Relaxed structures: Al3B2As5

In Al3B2As5, every As atom was replaced by P or Sb. Each began in the structure of Al3B2As5, and the atoms and the lattice relaxed within its symmetry.

Al3B2As5 (I-4m2), relaxed in HSE06 (VASP):
{"group": "I-4m2", "cell": {"a": 3.715, "c": 27.318}, "sites": [["Al", "2b", 0, 0, 0.5], ["Al", "4e", 0, 0, 0.1107], ["As", "2d", 0, 0.5, 0.75], ["As", "4f", 0, 0.5, 0.167], ["As", "4f", 0, 0.5, 0.5554], ["B", "4e", 0, 0, 0.2915]]}

Al3B2As5 (I-4m2), relaxed in PBEsol (VASP):
{"group": "I-4m2", "cell": {"a": 3.719, "c": 27.345}, "sites": [["Al", "2b", 0, 0, 0.5], ["Al", "4e", 0, 0, 0.111], ["As", "2d", 0, 0.5, 0.75], ["As", "4f", 0, 0.5, 0.1675], ["As", "4f", 0, 0.5, 0.5556], ["B", "4e", 0, 0, 0.2912]]}

Al3B2As5 (I-4m2), relaxed in SCAN (VASP):
{"group": "I-4m2", "cell": {"a": 3.721, "c": 27.268}, "sites": [["Al", "2a", 0, 0, 0], ["Al", "4e", 0, 0, 0.3894], ["As", "2c", 0, 0.5, 0.25], ["As", "4f", 0, 0.5, 0.0553], ["As", "4f", 0, 0.5, 0.6667], ["B", "4e", 0, 0, 0.2084]]}

Al3B2P5 (I-4m2), relaxed in HSE06 (VASP):
{"group": "I-4m2", "cell": {"a": 3.548, "c": 26.328}, "sites": [["Al", "2b", 0, 0, 0.5], ["Al", "4e", 0, 0, 0.1116], ["B", "4e", 0, 0, 0.2908], ["P", "2d", 0, 0.5, 0.75], ["P", "4f", 0, 0.5, 0.1684], ["P", "4f", 0, 0.5, 0.5558]]}

Al3B2P5 (I-4m2), relaxed in PBEsol (VASP):
{"group": "I-4m2", "cell": {"a": 3.546, "c": 26.341}, "sites": [["Al", "2b", 0, 0, 0.5], ["Al", "4e", 0, 0, 0.112], ["B", "4e", 0, 0, 0.2906], ["P", "2d", 0, 0.5, 0.75], ["P", "4f", 0, 0.5, 0.169], ["P", "4f", 0, 0.5, 0.556]]}

Al3B2P5 (I-4m2), relaxed in r2SCAN (VASP):
{"group": "I-4m2", "cell": {"a": 3.56, "c": 26.319}, "sites": [["Al", "2b", 0, 0, 0.5], ["Al", "4e", 0, 0, 0.1113], ["B", "4e", 0, 0, 0.291], ["P", "2d", 0, 0.5, 0.75], ["P", "4f", 0, 0.5, 0.168], ["P", "4f", 0, 0.5, 0.5557]]}

Al3B2P5 (I-4m2), relaxed in SCAN (VASP):
{"group": "I-4m2", "cell": {"a": 3.553, "c": 26.289}, "sites": [["Al", "2b", 0, 0, 0.5], ["Al", "4e", 0, 0, 0.1114], ["B", "4e", 0, 0, 0.291], ["P", "2d", 0, 0.5, 0.75], ["P", "4f", 0, 0.5, 0.168], ["P", "4f", 0, 0.5, 0.5557]]}

Al3B2Sb5 (I-4m2), relaxed in HSE06 (VASP):
{"group": "I-4m2", "cell": {"a": 4.059, "c": 29.599}, "sites": [["Al", "2b", 0, 0, 0.5], ["Al", "4e", 0, 0, 0.1107], ["B", "4e", 0, 0, 0.2912], ["Sb", "2d", 0, 0.5, 0.75], ["Sb", "4f", 0, 0.5, 0.1668], ["Sb", "4f", 0, 0.5, 0.5554]]}

Al3B2Sb5 (I-4m2), relaxed in PBEsol (VASP):
{"group": "I-4m2", "cell": {"a": 4.062, "c": 29.56}, "sites": [["Al", "2a", 0, 0, 0], ["Al", "4e", 0, 0, 0.3889], ["B", "4e", 0, 0, 0.2091], ["Sb", "2c", 0, 0.5, 0.25], ["Sb", "4f", 0, 0.5, 0.0556], ["Sb", "4f", 0, 0.5, 0.6673]]}

Al3B2Sb5 (I-4m2), relaxed in SCAN (VASP):
{"group": "I-4m2", "cell": {"a": 4.075, "c": 29.599}, "sites": [["Al", "2b", 0, 0, 0.5], ["Al", "4e", 0, 0, 0.1105], ["B", "4e", 0, 0, 0.2914], ["Sb", "2d", 0, 0.5, 0.75], ["Sb", "4f", 0, 0.5, 0.1664], ["Sb", "4f", 0, 0.5, 0.5553]]}

Al3B2P5 (I-4m2), held on the lattice of Al3B2As5, relaxed in HSE06 (VASP):
{"group": "I-4m2", "cell": {"a": 3.715, "c": 27.317}, "sites": [["Al", "2b", 0, 0, 0.5], ["Al", "4e", 0, 0, 0.111], ["B", "4e", 0, 0, 0.2913], ["P", "2d", 0, 0.5, 0.75], ["P", "4f", 0, 0.5, 0.1673], ["P", "4f", 0, 0.5, 0.5555]]}

Al3B2P5 (I-4m2), held on the lattice of Al3B2As5, relaxed in PBEsol (VASP):
{"group": "I-4m2", "cell": {"a": 3.719, "c": 27.345}, "sites": [["Al", "2b", 0, 0, 0.5], ["Al", "4e", 0, 0, 0.1113], ["B", "4e", 0, 0, 0.2911], ["P", "2d", 0, 0.5, 0.75], ["P", "4f", 0, 0.5, 0.1679], ["P", "4f", 0, 0.5, 0.5557]]}

Al3B2P5 (I-4m2), held on the lattice of Al3B2As5, relaxed in r2SCAN (VASP):
{"group": "I-4m2", "cell": {"a": 3.728, "c": 27.305}, "sites": [["Al", "2b", 0, 0, 0.5], ["Al", "4e", 0, 0, 0.1107], ["B", "4e", 0, 0, 0.2915], ["P", "2d", 0, 0.5, 0.75], ["P", "4f", 0, 0.5, 0.1668], ["P", "4f", 0, 0.5, 0.5554]]}

Al3B2P5 (I-4m2), held on the lattice of Al3B2As5, relaxed in SCAN (VASP):
{"group": "I-4m2", "cell": {"a": 3.721, "c": 27.269}, "sites": [["Al", "2b", 0, 0, 0.5], ["Al", "4e", 0, 0, 0.1108], ["B", "4e", 0, 0, 0.2915], ["P", "2d", 0, 0.5, 0.75], ["P", "4f", 0, 0.5, 0.1669], ["P", "4f", 0, 0.5, 0.5555]]}
